Relaxed structures: Y2Ni2Ga

Biaxial strain was applied to Y2Ni2Ga in the (001) plane. Positive strain is tensile. The atoms and the rest of the lattice relaxed, so that the only stress is the imposed one.

Y2Ni2Ga (Immm), relaxed in optB86b-vdW (VASP):
{"group": "Immm", "cell": {"a": 4.154, "b": 5.343, "c": 8.19}, "sites": [["Ga", "2b", 0, 0.5, 0.5], ["Ni", "4g", 0, 0.2698, 0], ["Y", "4i", 0, 0, 0.297]]}

Y2Ni2Ga (Immm), relaxed in OFR2 (VASP):
{"group": "Immm", "cell": {"a": 4.129, "b": 5.293, "c": 8.212}, "sites": [["Ga", "2b", 0, 0.5, 0.5], ["Ni", "4g", 0, 0.2678, 0], ["Y", "4i", 0, 0, 0.2982]]}

Y2Ni2Ga (Immm), relaxed in HSE06 (our DFT code):
{"group": "Immm", "cell": {"a": 4.23, "b": 5.363, "c": 8.12}, "sites": [["Ga", "2b", 0, 0.5, 0.5], ["Ni", "4g", 0, 0.2645, 0], ["Y", "4i", 0, 0, 0.2974]]}

Y2Ni2Ga (Immm), relaxed in LDA (CP2K):
{"group": "Immm", "cell": {"a": 4.08, "b": 5.196, "c": 8.077}, "sites": [["Ga", "2b", 0, 0.5, 0.5], ["Ni", "4g", 0, 0.2687, 0], ["Y", "4i", 0, 0, 0.2976]]}

Y2Ni2Ga (Immm), -1.5% biaxial strain in the (001) plane, relaxed in r2SCAN (our DFT code):
{"group": "Immm", "cell": {"a": 4.108, "b": 5.245, "c": 8.422}, "sites": [["Ga", "2b", 0, 0.5, 0.5], ["Ni", "4g", 0, 0.2649, 0], ["Y", "4i", 0, 0, 0.301]]}

Y2Ni2Ga (Immm), -1.5% biaxial strain in the (001) plane, relaxed in PBEsol (our DFT code):
{"group": "Immm", "cell": {"a": 4.069, "b": 5.2, "c": 8.34}, "sites": [["Ga", "2b", 0, 0.5, 0.5], ["Ni", "4g", 0, 0.2653, 0], ["Y", "4i", 0, 0, 0.3003]]}

Y2Ni2Ga (Immm), -1.5% biaxial strain in the (001) plane, relaxed in r2SCAN+rVV10 (our DFT code):
{"group": "Immm", "cell": {"a": 4.094, "b": 5.224, "c": 8.38}, "sites": [["Ga", "2b", 0, 0.5, 0.5], ["Ni", "4g", 0, 0.265, 0], ["Y", "4i", 0, 0, 0.3006]]}

Y2Ni2Ga (Immm), -1.5% biaxial strain in the (001) plane, relaxed in HSE06 (our DFT code):
{"group": "Immm", "cell": {"a": 4.167, "b": 5.284, "c": 8.229}, "sites": [["Ga", "2b", 0, 0.5, 0.5], ["Ni", "4g", 0, 0.2623, 0], ["Y", "4i", 0, 0, 0.2993]]}

Y2Ni2Ga (Immm), -1.5% biaxial strain in the (001) plane, relaxed in LDA (CP2K):
{"group": "Immm", "cell": {"a": 4.019, "b": 5.118, "c": 8.236}, "sites": [["Ga", "2b", 0, 0.5, 0.5], ["Ni", "4g", 0, 0.2665, 0], ["Y", "4i", 0, 0, 0.2999]]}

Y2Ni2Ga (Immm), -0.75% biaxial strain in the (001) plane, relaxed in r2SCAN (our DFT code):
{"group": "Immm", "cell": {"a": 4.14, "b": 5.284, "c": 8.343}, "sites": [["Ga", "2b", 0, 0.5, 0.5], ["Ni", "4g", 0, 0.266, 0], ["Y", "4i", 0, 0, 0.2997]]}

Y2Ni2Ga (Immm), -0.75% biaxial strain in the (001) plane, relaxed in PBEsol (our DFT code):
{"group": "Immm", "cell": {"a": 4.1, "b": 5.239, "c": 8.26}, "sites": [["Ga", "2b", 0, 0.5, 0.5], ["Ni", "4g", 0, 0.2662, 0], ["Y", "4i", 0, 0, 0.299]]}

Y2Ni2Ga (Immm), -0.75% biaxial strain in the (001) plane, relaxed in r2SCAN+rVV10 (our DFT code):
{"group": "Immm", "cell": {"a": 4.125, "b": 5.263, "c": 8.303}, "sites": [["Ga", "2b", 0, 0.5, 0.5], ["Ni", "4g", 0, 0.266, 0], ["Y", "4i", 0, 0, 0.2994]]}

Y2Ni2Ga (Immm), -0.75% biaxial strain in the (001) plane, relaxed in HSE06 (our DFT code):
{"group": "Immm", "cell": {"a": 4.199, "b": 5.324, "c": 8.171}, "sites": [["Ga", "2b", 0, 0.5, 0.5], ["Ni", "4g", 0, 0.2633, 0], ["Y", "4i", 0, 0, 0.2984]]}

Y2Ni2Ga (Immm), -0.75% biaxial strain in the (001) plane, relaxed in LDA (CP2K):
{"group": "Immm", "cell": {"a": 4.05, "b": 5.157, "c": 8.153}, "sites": [["Ga", "2b", 0, 0.5, 0.5], ["Ni", "4g", 0, 0.2675, 0], ["Y", "4i", 0, 0, 0.2987]]}

Y2Ni2Ga (Immm), +0.75% biaxial strain in the (001) plane, relaxed in r2SCAN (our DFT code):
{"group": "Immm", "cell": {"a": 4.202, "b": 5.364, "c": 8.201}, "sites": [["Ga", "2b", 0, 0.5, 0.5], ["Ni", "4g", 0, 0.2683, 0], ["Y", "4i", 0, 0, 0.2974]]}

Y2Ni2Ga (Immm), +0.75% biaxial strain in the (001) plane, relaxed in PBEsol (our DFT code):
{"group": "Immm", "cell": {"a": 4.162, "b": 5.319, "c": 8.125}, "sites": [["Ga", "2b", 0, 0.5, 0.5], ["Ni", "4g", 0, 0.2682, 0], ["Y", "4i", 0, 0, 0.2973]]}

Y2Ni2Ga (Immm), +0.75% biaxial strain in the (001) plane, relaxed in r2SCAN+rVV10 (our DFT code):
{"group": "Immm", "cell": {"a": 4.188, "b": 5.343, "c": 8.168}, "sites": [["Ga", "2b", 0, 0.5, 0.5], ["Ni", "4g", 0, 0.2683, 0], ["Y", "4i", 0, 0, 0.2974]]}

Y2Ni2Ga (Immm), +0.75% biaxial strain in the (001) plane, relaxed in HSE06 (our DFT code):
{"group": "Immm", "cell": {"a": 4.263, "b": 5.404, "c": 8.07}, "sites": [["Ga", "2b", 0, 0.5, 0.5], ["Ni", "4g", 0, 0.2657, 0], ["Y", "4i", 0, 0, 0.2966]]}

Y2Ni2Ga (Immm), +0.75% biaxial strain in the (001) plane, relaxed in LDA (CP2K):
{"group": "Immm", "cell": {"a": 4.111, "b": 5.235, "c": 8.008}, "sites": [["Ga", "2b", 0, 0.5, 0.5], ["Ni", "4g", 0, 0.27, 0], ["Y", "4i", 0, 0, 0.2968]]}

Y2Ni2Ga (Immm), +1.5% biaxial strain in the (001) plane, relaxed in r2SCAN (our DFT code):
{"group": "Immm", "cell": {"a": 4.233, "b": 5.404, "c": 8.141}, "sites": [["Ga", "2b", 0, 0.5, 0.5], ["Ni", "4g", 0, 0.2698, 0], ["Y", "4i", 0, 0, 0.2965]]}

Y2Ni2Ga (Immm), +1.5% biaxial strain in the (001) plane, relaxed in PBEsol (our DFT code):
{"group": "Immm", "cell": {"a": 4.193, "b": 5.358, "c": 8.065}, "sites": [["Ga", "2b", 0, 0.5, 0.5], ["Ni", "4g", 0, 0.2694, 0], ["Y", "4i", 0, 0, 0.2966]]}

Y2Ni2Ga (Immm), +1.5% biaxial strain in the (001) plane, relaxed in optB86b-vdW (VASP):
{"group": "Immm", "cell": {"a": 4.217, "b": 5.423, "c": 8.071}, "sites": [["Ga", "2b", 0, 0.5, 0.5], ["Ni", "4g", 0, 0.2726, 0], ["Y", "4i", 0, 0, 0.2954]]}

Y2Ni2Ga (Immm), +1.5% biaxial strain in the (001) plane, relaxed in r2SCAN+rVV10 (our DFT code):
{"group": "Immm", "cell": {"a": 4.219, "b": 5.383, "c": 8.109}, "sites": [["Ga", "2b", 0, 0.5, 0.5], ["Ni", "4g", 0, 0.2697, 0], ["Y", "4i", 0, 0, 0.2965]]}

Y2Ni2Ga (Immm), +1.5% biaxial strain in the (001) plane, relaxed in OFR2 (VASP):
{"group": "Immm", "cell": {"a": 4.191, "b": 5.372, "c": 8.087}, "sites": [["Ga", "2b", 0, 0.5, 0.5], ["Ni", "4g", 0, 0.2703, 0], ["Y", "4i", 0, 0, 0.2965]]}

Y2Ni2Ga (Immm), +1.5% biaxial strain in the (001) plane, relaxed in HSE06 (our DFT code):
{"group": "Immm", "cell": {"a": 4.294, "b": 5.444, "c": 8.023}, "sites": [["Ga", "2b", 0, 0.5, 0.5], ["Ni", "4g", 0, 0.2671, 0], ["Y", "4i", 0, 0, 0.2957]]}

Y2Ni2Ga (Immm), +1.5% biaxial strain in the (001) plane, relaxed in LDA (CP2K):
{"group": "Immm", "cell": {"a": 4.142, "b": 5.274, "c": 7.943}, "sites": [["Ga", "2b", 0, 0.5, 0.5], ["Ni", "4g", 0, 0.2714, 0], ["Y", "4i", 0, 0, 0.2959]]}

Y2Ni2Ga (Immm), +1.5% biaxial strain in the (001) plane, other dimensions held, relaxed in r2SCAN (our DFT code):
{"group": "Immm", "cell": {"a": 4.233, "b": 5.404, "c": 8.267}, "sites": [["Ga", "2b", 0, 0.5, 0.5], ["Ni", "4g", 0, 0.2687, 0], ["Y", "4i", 0, 0, 0.2974]]}

Y2Ni2Ga (Immm), +1.5% biaxial strain in the (001) plane, other dimensions held, relaxed in PBEsol (our DFT code):
{"group": "Immm", "cell": {"a": 4.193, "b": 5.358, "c": 8.189}, "sites": [["Ga", "2b", 0, 0.5, 0.5], ["Ni", "4g", 0, 0.2684, 0], ["Y", "4i", 0, 0, 0.2974]]}

Y2Ni2Ga (Immm), +1.5% biaxial strain in the (001) plane, other dimensions held, relaxed in r2SCAN+rVV10 (our DFT code):
{"group": "Immm", "cell": {"a": 4.219, "b": 5.383, "c": 8.232}, "sites": [["Ga", "2b", 0, 0.5, 0.5], ["Ni", "4g", 0, 0.2687, 0], ["Y", "4i", 0, 0, 0.2974]]}

Y2Ni2Ga (Immm), +1.5% biaxial strain in the (001) plane, other dimensions held, relaxed in HSE06 (our DFT code):
{"group": "Immm", "cell": {"a": 4.294, "b": 5.444, "c": 8.118}, "sites": [["Ga", "2b", 0, 0.5, 0.5], ["Ni", "4g", 0, 0.266, 0], ["Y", "4i", 0, 0, 0.2963]]}

Y2Ni2Ga (Immm), +1.5% biaxial strain in the (001) plane, other dimensions held, relaxed in LDA (CP2K):
{"group": "Immm", "cell": {"a": 4.142, "b": 5.274, "c": 8.077}, "sites": [["Ga", "2b", 0, 0.5, 0.5], ["Ni", "4g", 0, 0.2704, 0], ["Y", "4i", 0, 0, 0.2968]]}
